Relaxed structures: PbZnS2

In strained PbZnS2, one Pb atom in 8 was replaced by In or Bi. All runs used one cell of 32 atoms, in which the atoms and the lattice normal to the strained plane relaxed.

PbZnS2 (R-3m), under -4.5% of biaxial strain in the (0001) plane (on the ordered crystal's own axes), relaxed in rev-vdW-DF2 (VASP):
{"group": "R-3m", "cell": {"a": 3.749, "c": 47.945}, "sites": [["Pb", "6c", 0, 0, 0.396], ["S", "6c", 0, 0, 0.132], ["S", "6c", 0, 0, 0.3027], ["Zn", "6c", 0, 0, 0.1868]]}

In substituting for Pb in PbZnS2 (R-3m), under -4.5% of biaxial strain in the (0001) plane (on the ordered crystal's own axes), 1 in 8, spin-polarized, relaxed in rev-vdW-DF2 (VASP):
{"group": "R3m", "cell": {"a": 7.497, "c": 48.257}, "sites": [["In", "3a", 0, 0, 0.106], ["Pb", "3a", 0, 0, 0.3543], ["Pb", "9b", 0.0121, 0.5061, 0.1504], ["Pb", "9b", 0.0122, 0.5061, 0.3537], ["S", "3a", 0, 0, 0.0528], ["S", "3a", 0, 0, 0.4493], ["S", "3a", 0, 0, 0.6184], ["S", "3a", 0, 0, 0.8833], ["S", "9b", 0.002, 0.501, 0.8829], ["S", "9b", 0.0024, 0.5012, 0.0532], ["S", "9b", 0.0345, 0.5172, 0.4501], ["S", "9b", 0.1676, 0.3352, 0.9523], ["Zn", "3a", 0, 0, 0.5634], ["Zn", "3a", 0, 0, 0.9391], ["Zn", "9b", 0.0007, 0.5004, 0.5646], ["Zn", "9b", 0.1668, 0.3337, 0.2706]]}

Bi substituting for Pb in PbZnS2 (R-3m), under -4.5% of biaxial strain in the (0001) plane (on the ordered crystal's own axes), 1 in 8, spin-polarized, relaxed in rev-vdW-DF2 (VASP):
{"group": "R3m", "cell": {"a": 7.497, "c": 47.587}, "sites": [["Bi", "3a", 0, 0, 0.142], ["Pb", "3a", 0, 0, 0.3543], ["Pb", "9b", 0.0008, 0.5004, 0.3542], ["Pb", "9b", 0.1669, 0.3339, 0.4809], ["S", "3a", 0, 0, 0.0531], ["S", "3a", 0, 0, 0.4488], ["S", "3a", 0, 0, 0.6179], ["S", "3a", 0, 0, 0.8824], ["S", "9b", 0.0002, 0.5001, 0.6182], ["S", "9b", 0.004, 0.502, 0.4461], ["S", "9b", 0.1667, 0.3335, 0.2142], ["S", "9b", 0.1668, 0.3335, 0.3868], ["Zn", "3a", 0, 0, 0.563], ["Zn", "3a", 0, 0, 0.9367], ["Zn", "9b", 0.0007, 0.5004, 0.937], ["Zn", "9b", 0.168, 0.336, 0.8963]]}
